Relaxed structures: CdIn2O4

In CdIn2O4 at 4 GPa, every In atom was replaced by Al, Sc or Ga. Each began in the structure of CdIn2O4, and the atoms and the lattice relaxed at 4 GPa within its symmetry.

CdAl2O4 (Fd-3m), at 4 GPa, relaxed in HSE06 (VASP):
{"group": "Fd-3m", "origin": 2, "cell": {"a": 8.328}, "sites": [["Al", "16d", 0, 0, 0.5], ["Cd", "8a", 0.125, 0.125, 0.125], ["O", "32e", 0.0202, 0.0202, 0.7298]]}

CdAl2O4 (Fd-3m), at 4 GPa, relaxed in PBEsol (ABINIT):
{"group": "Fd-3m", "origin": 2, "cell": {"a": 8.332}, "sites": [["Al", "16d", 0, 0, 0.5], ["Cd", "8a", 0.125, 0.125, 0.125], ["O", "32e", 0.0198, 0.0198, 0.7302]]}

CdAl2O4 (Fd-3m), at 4 GPa, relaxed in r2SCAN (VASP):
{"group": "Fd-3m", "origin": 2, "cell": {"a": 8.331}, "sites": [["Al", "16d", 0, 0, 0.5], ["Cd", "8a", 0.125, 0.125, 0.125], ["O", "32e", 0.0204, 0.0204, 0.7296]]}

CdSc2O4 (Fd-3m), at 4 GPa, relaxed in HSE06 (VASP):
{"group": "Fd-3m", "origin": 2, "cell": {"a": 8.946}, "sites": [["Cd", "8a", 0.125, 0.125, 0.125], ["O", "32e", 0.0154, 0.0154, 0.7346], ["Sc", "16d", 0, 0, 0.5]]}

CdSc2O4 (Fd-3m), at 4 GPa, relaxed in PBEsol (ABINIT):
{"group": "Fd-3m", "origin": 2, "cell": {"a": 8.891}, "sites": [["Cd", "8a", 0.125, 0.125, 0.125], ["O", "32e", 0.0151, 0.0151, 0.7349], ["Sc", "16d", 0, 0, 0.5]]}

CdSc2O4 (Fd-3m), at 4 GPa, relaxed in r2SCAN (VASP):
{"group": "Fd-3m", "origin": 2, "cell": {"a": 8.956}, "sites": [["Cd", "8a", 0.125, 0.125, 0.125], ["O", "32e", 0.0153, 0.0153, 0.7347], ["Sc", "16d", 0, 0, 0.5]]}

CdGa2O4 (Fd-3m), at 4 GPa, relaxed in HSE06 (VASP):
{"group": "Fd-3m", "origin": 2, "cell": {"a": 8.573}, "sites": [["Cd", "8a", 0.125, 0.125, 0.125], ["Ga", "16d", 0, 0, 0.5], ["O", "32e", 0.018, 0.018, 0.732]]}

CdGa2O4 (Fd-3m), at 4 GPa, relaxed in PBEsol (ABINIT):
{"group": "Fd-3m", "origin": 2, "cell": {"a": 8.565}, "sites": [["Cd", "8a", 0.125, 0.125, 0.125], ["Ga", "16d", 0, 0, 0.5], ["O", "32e", 0.0175, 0.0175, 0.7325]]}

CdGa2O4 (Fd-3m), at 4 GPa, relaxed in r2SCAN (VASP):
{"group": "Fd-3m", "origin": 2, "cell": {"a": 8.58}, "sites": [["Cd", "8a", 0.125, 0.125, 0.125], ["Ga", "16d", 0, 0, 0.5], ["O", "32e", 0.018, 0.018, 0.732]]}
